Relaxed structures: Sr2PtAl

A uniaxial stress strained Sr2PtAl along [11-20]. Positive strain is tensile. The atoms and the rest of the lattice relaxed, so that the only stress is the imposed one.

Sr2PtAl (R3m), relaxed in BEEF-vdW (VASP):
{"group": "R3m", "cell": {"a": 4.393, "c": 24.734}, "sites": [["Al", "3a", 0, 0, 0.7536], ["Pt", "3a", 0, 0, 0.4201], ["Sr", "3a", 0, 0, 0.1747], ["Sr", "3a", 0, 0, 0.9991]]}

Sr2PtAl (R3m), relaxed in HISS (our DFT code):
{"group": "R3m", "cell": {"a": 4.367, "c": 25.004}, "sites": [["Al", "3a", 0, 0, 0.7536], ["Pt", "3a", 0, 0, 0.4201], ["Sr", "3a", 0, 0, 0.0015], ["Sr", "3a", 0, 0, 0.1723]]}

Sr2PtAl (R3m), relaxed in optB88-vdW (CP2K):
{"group": "R3m", "cell": {"a": 4.368, "c": 24.395}, "sites": [["Al", "3a", 0, 0, 0.2464], ["Pt", "3a", 0, 0, 0.5799], ["Sr", "3a", 0, 0, 0.0018], ["Sr", "3a", 0, 0, 0.8244]]}

Sr2PtAl (R3m), -2% uniaxial strain along [11-20], relaxed in r2SCAN (our DFT code):
{"group": "Cm", "cell": {"a": 7.624, "b": 4.249, "c": 8.74, "beta": 106.16}, "sites": [["Al", "2a", 0.2546, 0.5, 0.2608], ["Pt", "2a", 0.4246, 0, 0.2603], ["Sr", "2a", 0.0009, 0, 0.9997], ["Sr", "2a", 0.1674, 0, 0.5217]]}

Sr2PtAl (R3m), -2% uniaxial strain along [11-20], relaxed in PBEsol (our DFT code):
{"group": "Cm", "cell": {"a": 7.609, "b": 4.242, "c": 8.476, "beta": 106.63}, "sites": [["Al", "2a", 0.2545, 0.5, 0.2609], ["Pt", "2a", 0.425, 0, 0.2603], ["Sr", "2a", 0.0006, 0, 0.9994], ["Sr", "2a", 0.1673, 0, 0.5219]]}

Sr2PtAl (R3m), -2% uniaxial strain along [11-20], relaxed in BEEF-vdW (VASP):
{"group": "Cm", "cell": {"a": 7.713, "b": 4.306, "c": 8.64, "beta": 106.53}, "sites": [["Al", "2a", 0.2543, 0.5, 0.2609], ["Pt", "2a", 0.4244, 0, 0.2602], ["Sr", "2a", 0.0002, 0, 0.9963], ["Sr", "2a", 0.1687, 0, 0.5251]]}

Sr2PtAl (R3m), -2% uniaxial strain along [11-20], relaxed in HSE06 (our DFT code):
{"group": "Cm", "cell": {"a": 7.648, "b": 4.282, "c": 8.691, "beta": 106.47}, "sites": [["Al", "2a", 0.2539, 0.5, 0.2609], ["Pt", "2a", 0.4247, 0, 0.2602], ["Sr", "2a", 0.0008, 0, 0.0019], ["Sr", "2a", 0.1681, 0, 0.5195]]}

Sr2PtAl (R3m), -2% uniaxial strain along [11-20], relaxed in HISS (our DFT code):
{"group": "Cm", "cell": {"a": 7.648, "b": 4.279, "c": 8.721, "beta": 106.34}, "sites": [["Al", "2a", 0.2538, 0.5, 0.2608], ["Pt", "2a", 0.4248, 0, 0.2603], ["Sr", "2a", 0.0015, 0, 0.0028], ["Sr", "2a", 0.1674, 0, 0.5186]]}

Sr2PtAl (R3m), -1% uniaxial strain along [11-20], relaxed in r2SCAN (our DFT code):
{"group": "Cm", "cell": {"a": 7.562, "b": 4.292, "c": 8.742, "beta": 106.37}, "sites": [["Al", "2a", 0.2541, 0.5, 0.2609], ["Pt", "2a", 0.4223, 0, 0.2602], ["Sr", "2a", 0.0006, 0, 0.0001], ["Sr", "2a", 0.1705, 0, 0.5213]]}

Sr2PtAl (R3m), -1% uniaxial strain along [11-20], relaxed in PBEsol (our DFT code):
{"group": "Cm", "cell": {"a": 7.55, "b": 4.285, "c": 8.477, "beta": 106.87}, "sites": [["Al", "2a", 0.254, 0.5, 0.2609], ["Pt", "2a", 0.4225, 0, 0.2603], ["Sr", "2a", 0.0005, 0, 0.9999], ["Sr", "2a", 0.1705, 0, 0.5214]]}

Sr2PtAl (R3m), -1% uniaxial strain along [11-20], relaxed in BEEF-vdW (VASP):
{"group": "Cm", "cell": {"a": 7.659, "b": 4.35, "c": 8.632, "beta": 106.82}, "sites": [["Al", "2a", 0.2539, 0.5, 0.2609], ["Pt", "2a", 0.4222, 0, 0.2602], ["Sr", "2a", 0.1718, 0, 0.5245], ["Sr", "2a", 0.4996, 0.5, 0.9968]]}

Sr2PtAl (R3m), -1% uniaxial strain along [11-20], relaxed in HSE06 (our DFT code):
{"group": "Cm", "cell": {"a": 7.604, "b": 4.326, "c": 8.675, "beta": 106.62}, "sites": [["Al", "2a", 0.2537, 0.5, 0.2608], ["Pt", "2a", 0.4223, 0, 0.2603], ["Sr", "2a", 0.0015, 0, 0.0028], ["Sr", "2a", 0.17, 0, 0.5186]]}

Sr2PtAl (R3m), -1% uniaxial strain along [11-20], relaxed in HISS (our DFT code):
{"group": "Cm", "cell": {"a": 7.601, "b": 4.323, "c": 8.703, "beta": 106.56}, "sites": [["Al", "2a", 0.2536, 0.5, 0.2608], ["Pt", "2a", 0.4224, 0, 0.2603], ["Sr", "2a", 0.0017, 0, 0.0035], ["Sr", "2a", 0.1698, 0, 0.5179]]}

Sr2PtAl (R3m), +1% uniaxial strain along [11-20], relaxed in r2SCAN (our DFT code):
{"group": "Cm", "cell": {"a": 7.464, "b": 4.379, "c": 8.742, "beta": 106.95}, "sites": [["Al", "2a", 0.2467, 0, 0.7391], ["Pt", "2a", 0.0819, 0.5, 0.7398], ["Sr", "2a", 0.0005, 0, 0.9989], ["Sr", "2a", 0.3234, 0.5, 0.4798]]}

Sr2PtAl (R3m), +1% uniaxial strain along [11-20], relaxed in PBEsol (our DFT code):
{"group": "Cm", "cell": {"a": 7.449, "b": 4.372, "c": 8.464, "beta": 107.44}, "sites": [["Al", "2a", 0.2467, 0, 0.7392], ["Pt", "2a", 0.0821, 0.5, 0.7397], ["Sr", "2a", 0.0005, 0, 0.9997], ["Sr", "2a", 0.3232, 0.5, 0.479]]}

Sr2PtAl (R3m), +1% uniaxial strain along [11-20], relaxed in BEEF-vdW (VASP):
{"group": "Cm", "cell": {"a": 7.57, "b": 4.437, "c": 8.614, "beta": 107.39}, "sites": [["Al", "2a", 0.2466, 0, 0.7391], ["Pt", "2a", 0.0818, 0.5, 0.7397], ["Sr", "2a", 0.0015, 0, 0.0024], ["Sr", "2a", 0.3227, 0.5, 0.4762]]}

Sr2PtAl (R3m), +1% uniaxial strain along [11-20], relaxed in HSE06 (our DFT code):
{"group": "Cm", "cell": {"a": 7.528, "b": 4.413, "c": 8.686, "beta": 107.31}, "sites": [["Al", "2a", 0.2467, 0, 0.7392], ["Pt", "2a", 0.0817, 0.5, 0.7396], ["Sr", "2a", 0.0001, 0, 0.9959], ["Sr", "2a", 0.324, 0.5, 0.4828]]}

Sr2PtAl (R3m), +1% uniaxial strain along [11-20], relaxed in HISS (our DFT code):
{"group": "Cm", "cell": {"a": 7.527, "b": 4.41, "c": 8.716, "beta": 107.27}, "sites": [["Al", "2a", 0.2467, 0, 0.7392], ["Pt", "2a", 0.0816, 0.5, 0.7396], ["Sr", "2a", 0.3243, 0.5, 0.4838], ["Sr", "2a", 0.4999, 0.5, 0.9949]]}

Sr2PtAl (R3m), +2% uniaxial strain along [11-20], relaxed in r2SCAN (our DFT code):
{"group": "Cm", "cell": {"a": 7.417, "b": 4.422, "c": 8.744, "beta": 107.31}, "sites": [["Al", "2a", 0.2471, 0, 0.7391], ["Pt", "2a", 0.0837, 0.5, 0.7397], ["Sr", "2a", 0.0018, 0, 0.9985], ["Sr", "2a", 0.3199, 0.5, 0.4801]]}

Sr2PtAl (R3m), +2% uniaxial strain along [11-20], relaxed in PBEsol (our DFT code):
{"group": "Cm", "cell": {"a": 7.406, "b": 4.415, "c": 8.459, "beta": 107.8}, "sites": [["Al", "2a", 0.247, 0, 0.7391], ["Pt", "2a", 0.084, 0.5, 0.7397], ["Sr", "2a", 0.0015, 0, 0.9992], ["Sr", "2a", 0.32, 0.5, 0.4794]]}

Sr2PtAl (R3m), +2% uniaxial strain along [11-20], relaxed in BEEF-vdW (VASP):
{"group": "Cm", "cell": {"a": 7.53, "b": 4.481, "c": 8.605, "beta": 107.7}, "sites": [["Al", "2a", 0.2468, 0, 0.7391], ["Pt", "2a", 0.0835, 0.5, 0.7397], ["Sr", "2a", 0.0023, 0, 0.002], ["Sr", "2a", 0.3199, 0.5, 0.4767]]}

Sr2PtAl (R3m), +2% uniaxial strain along [11-20], relaxed in HSE06 (our DFT code):
{"group": "Cm", "cell": {"a": 7.491, "b": 4.457, "c": 8.685, "beta": 107.84}, "sites": [["Al", "2a", 0.2472, 0, 0.7392], ["Pt", "2a", 0.0832, 0.5, 0.7396], ["Sr", "2a", 0.0018, 0, 0.9953], ["Sr", "2a", 0.3203, 0.5, 0.4833]]}

Sr2PtAl (R3m), +2% uniaxial strain along [11-20], relaxed in HISS (our DFT code):
{"group": "Cm", "cell": {"a": 7.491, "b": 4.454, "c": 8.716, "beta": 107.83}, "sites": [["Al", "2a", 0.2472, 0, 0.7393], ["Pt", "2a", 0.083, 0.5, 0.7396], ["Sr", "2a", 0.0019, 0, 0.9942], ["Sr", "2a", 0.3205, 0.5, 0.4844]]}

Sr2PtAl (R3m), +2% uniaxial strain along [11-20], relaxed in optB88-vdW (CP2K):
{"group": "Cm", "cell": {"a": 7.472, "b": 4.455, "c": 8.507, "beta": 107.86}, "sites": [["Al", "2a", 0.247, 0, 0.7392], ["Pt", "2a", 0.0839, 0.5, 0.7396], ["Sr", "2a", 0.0034, 0, 0.0049], ["Sr", "2a", 0.3181, 0.5, 0.4739]]}

Sr2PtAl (R3m), +2% uniaxial strain along [11-20], other dimensions held, relaxed in r2SCAN (our DFT code):
{"group": "Cm", "cell": {"a": 7.509, "b": 4.422, "c": 8.74, "beta": 106.64}, "sites": [["Al", "2a", 0.2531, 0.5, 0.2608], ["Pt", "2a", 0.4177, 0, 0.2603], ["Sr", "2a", 0.0025, 0, 0.0044], ["Sr", "2a", 0.1741, 0, 0.517]]}

Sr2PtAl (R3m), +2% uniaxial strain along [11-20], other dimensions held, relaxed in PBEsol (our DFT code):
{"group": "Cm", "cell": {"a": 7.497, "b": 4.415, "c": 8.473, "beta": 107.15}, "sites": [["Al", "2a", 0.2532, 0.5, 0.2608], ["Pt", "2a", 0.4176, 0, 0.2603], ["Sr", "2a", 0.0024, 0, 0.0039], ["Sr", "2a", 0.1744, 0, 0.5175]]}

Sr2PtAl (R3m), +2% uniaxial strain along [11-20], other dimensions held, relaxed in BEEF-vdW (VASP):
{"group": "Cm", "cell": {"a": 7.61, "b": 4.481, "c": 8.625, "beta": 107.1}, "sites": [["Al", "2a", 0.2533, 0.5, 0.2609], ["Pt", "2a", 0.4178, 0, 0.2603], ["Sr", "2a", 0.0011, 0, 0.0007], ["Sr", "2a", 0.1753, 0, 0.5206]]}

Sr2PtAl (R3m), +2% uniaxial strain along [11-20], other dimensions held, relaxed in HSE06 (our DFT code):
{"group": "Cm", "cell": {"a": 7.568, "b": 4.457, "c": 8.683, "beta": 106.89}, "sites": [["Al", "2a", 0.253, 0.5, 0.2608], ["Pt", "2a", 0.418, 0, 0.2604], ["Sr", "2a", 0.0033, 0, 0.007], ["Sr", "2a", 0.1732, 0, 0.5144]]}

Sr2PtAl (R3m), +2% uniaxial strain along [11-20], other dimensions held, relaxed in HISS (our DFT code):
{"group": "Cm", "cell": {"a": 7.563, "b": 4.454, "c": 8.712, "beta": 106.82}, "sites": [["Al", "2a", 0.253, 0.5, 0.2607], ["Pt", "2a", 0.4181, 0, 0.2604], ["Sr", "2a", 0.0036, 0, 0.008], ["Sr", "2a", 0.1728, 0, 0.5133]]}
